Relaxed structures: RuAl2

In RuAl2, every Ru atom was replaced by Cu or Mo. Each began in the structure of RuAl2, and the atoms and the lattice relaxed within its symmetry.

CuAl2 (I4/mmm), unstable to distortion according to a learned potential, relaxed in PBEsol (VASP):
{"group": "I4/mmm", "cell": {"a": 2.772, "c": 11.144}, "sites": [["Al", "4e", 0, 0, 0.3465], ["Cu", "2a", 0, 0, 0]]}

CuAl2 (I4/mmm), unstable to distortion according to a learned potential, relaxed in PBE (GPAW):
{"group": "I4/mmm", "cell": {"a": 2.795, "c": 11.339}, "sites": [["Al", "4e", 0, 0, 0.3454], ["Cu", "2a", 0, 0, 0]]}

MoAl2 (I4/mmm), unstable to distortion according to a learned potential, relaxed in r2SCAN+rVV10 (VASP):
{"group": "I4/mmm", "cell": {"a": 3.217, "c": 8.757}, "sites": [["Al", "4e", 0, 0, 0.3398], ["Mo", "2a", 0, 0, 0]]}

CuAl2 (I4/mmm), held on the lattice of RuAl2, relaxed in PBEsol (VASP):
{"group": "I4/mmm", "cell": {"a": 3.122, "c": 8.422}, "sites": [["Al", "4e", 0, 0, 0.3421], ["Cu", "2a", 0, 0, 0]]}
